Relaxed structures: Au3Cu

In Au3Cu, one Cu atom in 8 was replaced by Rh, Hf or Re. All runs used one cell of 32 atoms, in which the atoms and the lattice relaxed.

Rh substituting for Cu in Au3Cu (Pm-3m), 1 in 8, relaxed in r2SCAN:
{"group": "Pm-3m", "cell": {"a": 8.033}, "sites": [["Au", "12i", 0, 0.2515, 0.2515], ["Au", "12j", 0.2501, 0.2501, 0.5], ["Cu", "1b", 0.5, 0.5, 0.5], ["Cu", "3c", 0, 0.5, 0.5], ["Cu", "3d", 0, 0, 0.5], ["Rh", "1a", 0, 0, 0]]}

Rh substituting for Cu in Au3Cu (Pm-3m), 1 in 8, relaxed in PBEsol:
{"group": "Pm-3m", "cell": {"a": 7.96}, "sites": [["Au", "12i", 0, 0.2515, 0.2515], ["Au", "12j", 0.2502, 0.2502, 0.5], ["Cu", "1b", 0.5, 0.5, 0.5], ["Cu", "3c", 0, 0.5, 0.5], ["Cu", "3d", 0, 0, 0.5], ["Rh", "1a", 0, 0, 0]]}

Hf substituting for Cu in Au3Cu (Pm-3m), 1 in 8, relaxed in r2SCAN:
{"group": "Pm-3m", "cell": {"a": 8.068}, "sites": [["Au", "12i", 0, 0.2523, 0.2523], ["Au", "12j", 0.2512, 0.2512, 0.5], ["Cu", "1b", 0.5, 0.5, 0.5], ["Cu", "3c", 0, 0.5, 0.5], ["Cu", "3d", 0, 0, 0.5], ["Hf", "1a", 0, 0, 0]]}

Hf substituting for Cu in Au3Cu (Pm-3m), 1 in 8, relaxed in PBEsol:
{"group": "Pm-3m", "cell": {"a": 7.996}, "sites": [["Au", "12i", 0, 0.2525, 0.2525], ["Au", "12j", 0.2512, 0.2512, 0.5], ["Cu", "1b", 0.5, 0.5, 0.5], ["Cu", "3c", 0, 0.5, 0.5], ["Cu", "3d", 0, 0, 0.5], ["Hf", "1a", 0, 0, 0]]}

Re substituting for Cu in Au3Cu (Pm-3m), 1 in 8, relaxed in r2SCAN:
{"group": "Pm-3m", "cell": {"a": 8.039}, "sites": [["Au", "12i", 0, 0.2503, 0.2503], ["Au", "12j", 0.2501, 0.2501, 0.5], ["Cu", "1b", 0.5, 0.5, 0.5], ["Cu", "3c", 0, 0.5, 0.5], ["Cu", "3d", 0, 0, 0.5], ["Re", "1a", 0, 0, 0]]}

Re substituting for Cu in Au3Cu (Pm-3m), 1 in 8, relaxed in PBEsol:
{"group": "Pm-3m", "cell": {"a": 7.968}, "sites": [["Au", "12i", 0, 0.2505, 0.2505], ["Au", "12j", 0.2501, 0.2501, 0.5], ["Cu", "1b", 0.5, 0.5, 0.5], ["Cu", "3c", 0, 0.5, 0.5], ["Cu", "3d", 0, 0, 0.5], ["Re", "1a", 0, 0, 0]]}

Re substituting for Cu in Au3Cu (Pm-3m), 1 in 8, relaxed in r2SCAN+D3(BJ)-ATM:
{"group": "Pm-3m", "cell": {"a": 8.017}, "sites": [["Au", "12i", 0, 0.2505, 0.2505], ["Au", "12j", 0.2501, 0.2501, 0.5], ["Cu", "1b", 0.5, 0.5, 0.5], ["Cu", "3c", 0, 0.5, 0.5], ["Cu", "3d", 0, 0, 0.5], ["Re", "1a", 0, 0, 0]]}
